Relaxed structures: ScInN2

In ScInN2, every Sc atom was replaced by Al, Ga or Y. Each began in the structure of ScInN2, and the atoms and the lattice relaxed within its symmetry.

ScInN2 (C2/m), relaxed in PBEsol (VASP):
{"group": "C2/m", "cell": {"a": 16.725, "b": 3.231, "c": 5.59, "beta": 108.75}, "sites": [["In", "2d", 0, 0.5, 0.5], ["In", "4i", 0.1674, 0.5, 0.3287], ["N", "4i", 0.0824, 0.5, 0.9156], ["N", "4i", 0.0842, 0, 0.4154], ["N", "4i", 0.2474, 0.5, 0.7617], ["Sc", "2a", 0, 0, 0], ["Sc", "4i", 0.1661, 0, 0.8306]]}

AlInN2 (C2/m), unstable to distortion according to a learned potential, relaxed in PBEsol (VASP):
{"group": "C2/m", "cell": {"a": 16.108, "b": 3.092, "c": 5.439, "beta": 109.56}, "sites": [["Al", "2a", 0, 0, 0], ["Al", "4i", 0.1689, 0, 0.8361], ["In", "2d", 0, 0.5, 0.5], ["In", "4i", 0.1684, 0.5, 0.3294], ["N", "4i", 0.0774, 0.5, 0.9253], ["N", "4i", 0.0909, 0, 0.4445], ["N", "4i", 0.2459, 0.5, 0.7861]]}

GaInN2 (C2/m), unstable to distortion according to a learned potential, relaxed in PBEsol (VASP):
{"group": "C2/m", "cell": {"a": 16.475, "b": 3.155, "c": 5.517, "beta": 109.06}, "sites": [["Ga", "2a", 0, 0, 0], ["Ga", "4i", 0.1725, 0, 0.5103], ["In", "2d", 0, 0.5, 0.5], ["In", "4i", 0.1647, 0.5, 0.0035], ["N", "4i", 0.0727, 0.5, 0.2195], ["N", "4i", 0.0948, 0, 0.7234], ["N", "4i", 0.2466, 0, 0.2783]]}

GaInN2 (C2/m), held on the lattice of ScInN2, relaxed in PBEsol (VASP):
{"group": "C2/m", "cell": {"a": 16.725, "b": 3.231, "c": 5.59, "beta": 108.75}, "sites": [["Ga", "2a", 0, 0, 0], ["Ga", "4i", 0.1749, 0, 0.8322], ["In", "2d", 0, 0.5, 0.5], ["In", "4i", 0.1627, 0.5, 0.3185], ["N", "4i", 0.0708, 0.5, 0.9239], ["N", "4i", 0.0974, 0, 0.4747], ["N", "4i", 0.2436, 0, 0.2085]]}
